Relaxed structures: Ta3Au

In Ta3Au, every Au atom was replaced by Ag or Hg. Each began in the structure of Ta3Au, and the atoms and the lattice relaxed within its symmetry.

Ta3Au (Pm-3n), relaxed in rev-vdW-DF2 (VASP):
{"group": "Pm-3n", "cell": {"a": 5.209}, "sites": [["Au", "2a", 0, 0, 0], ["Ta", "6c", 0, 0.5, 0.25]]}

Ta3Au (Pm-3n), relaxed in r2SCAN-L (VASP):
{"group": "Pm-3n", "cell": {"a": 5.232}, "sites": [["Au", "2a", 0, 0, 0], ["Ta", "6c", 0, 0.5, 0.25]]}

Ta3Ag (Pm-3n), relaxed in rev-vdW-DF2 (VASP):
{"group": "Pm-3n", "cell": {"a": 5.211}, "sites": [["Ag", "2a", 0, 0, 0], ["Ta", "6c", 0, 0.5, 0.25]]}

Ta3Ag (Pm-3n), relaxed in HSE12 (our DFT code):
{"group": "Pm-3n", "cell": {"a": 5.221}, "sites": [["Ag", "2a", 0, 0, 0], ["Ta", "6c", 0, 0.5, 0.25]]}

Ta3Hg (Pm-3n), relaxed in r2SCAN (our DFT code):
{"group": "Pm-3n", "cell": {"a": 5.267}, "sites": [["Hg", "2a", 0, 0, 0], ["Ta", "6c", 0, 0.5, 0.25]]}

Ta3Hg (Pm-3n), relaxed in rev-vdW-DF2 (VASP):
{"group": "Pm-3n", "cell": {"a": 5.272}, "sites": [["Hg", "2a", 0, 0, 0], ["Ta", "6c", 0, 0.5, 0.25]]}

Ta3Hg (Pm-3n), relaxed in SCAN (VASP):
{"group": "Pm-3n", "cell": {"a": 5.225}, "sites": [["Hg", "2a", 0, 0, 0], ["Ta", "6c", 0, 0.5, 0.25]]}

Ta3Hg (Pm-3n), relaxed in r2SCAN-L (VASP):
{"group": "Pm-3n", "cell": {"a": 5.295}, "sites": [["Hg", "2a", 0, 0, 0], ["Ta", "6c", 0, 0.5, 0.25]]}

Ta3Hg (Pm-3n), relaxed in HSE12 (our DFT code):
{"group": "Pm-3n", "cell": {"a": 5.272}, "sites": [["Hg", "2a", 0, 0, 0], ["Ta", "6c", 0, 0.5, 0.25]]}
